Crystal record: Au8Sb (I4/mmm)

The starting structure is a calculated one from the Alexandria database (agm003266837).

How was it computed?
Our DFT code relaxed the cell in r2SCAN, with our DFT code's soft PAW datasets, plane waves to 500 eV, Gaussian smearing of 0.1 eV. A copy was also relaxed with PBEsol (our DFT code) and the machine-learned potential SevenNet-l3i5.

Computing times, on virtual CPUs of a shared AMD EPYC server
Method | k-points | One run
r2SCAN (our DFT code) | 9×9×9 | 73 s on 1 CPU
r2SCAN (VASP) | 9×9×9 | not given
PBEsol (our DFT code) | 9×9×9 | 65 s on 1 CPU
r2SCAN+SOC (our DFT code) | 9×9×9 | 86 s on 4 CPUs
OFR2 (VASP) | 9×9×9 | not given
MS0 (VASP) | 9×9×9 | not given
HSE06 (our DFT code) | 9×9×9 | 2 min on 16 CPUs
SevenNet-l3i5 | n/a | under 1 s on 1 CPU
One run is the wall time to compute the 9-atom cell from scratch, at fixed geometry with those k-points, plus any analysis of its bands, orbitals and charges, which differs between methods.

The density of states is a broadened average over interpolated bands, and can be 20% or more from the value at the Fermi level itself.

Where are the atoms?
The crystal is tetragonal (I4/mmm). Its primitive cell in extended XYZ format, in Å:
9
Lattice="-4.4779 4.4779 2.0595 4.4779 -4.4779 2.0595 4.4779 4.4779 -2.0595" pbc="T T T"
Sb 0 0 0
Au 2.952 2.952 0
Au 1.526 1.526 2.06
Au 1.526 -1.526 2.06
Au -1.526 1.526 2.06
Au 3.018 0 0
Au 5.938 0 0
Au 0 3.018 0
Au 0 5.938 0

What does the calculation predict?
Property | r2SCAN | PBEsol | SevenNet-l3i5
Formation energy (eV/atom) | 0.058 | 0.031 | 0.028
Volume per atom (Å³) | 18.35 | 17.80 | 18.91
Bulk modulus (GPa) | n/a | 152 | n/a
Density of states at E_F (states/eV per atom) | 0.30 | 0.33 | n/a
Shear modulus (GPa) | n/a | 14 | n/a
Debye temperature from elasticity (K) | n/a | 118 | n/a
Highest phonon at Γ (cm⁻¹) | n/a | 122 | 105

It has no band gap in r2SCAN, and the states at the Fermi level are mainly Au s and Au d. It has none in HSE06 either.

What is known of its stability?
At 0 K, PBEsol finds no imaginary vibration at the zone centre, though SevenNet-l3i5 finds almost no stiffness against one strain. In r2SCAN it is unstable against its elements.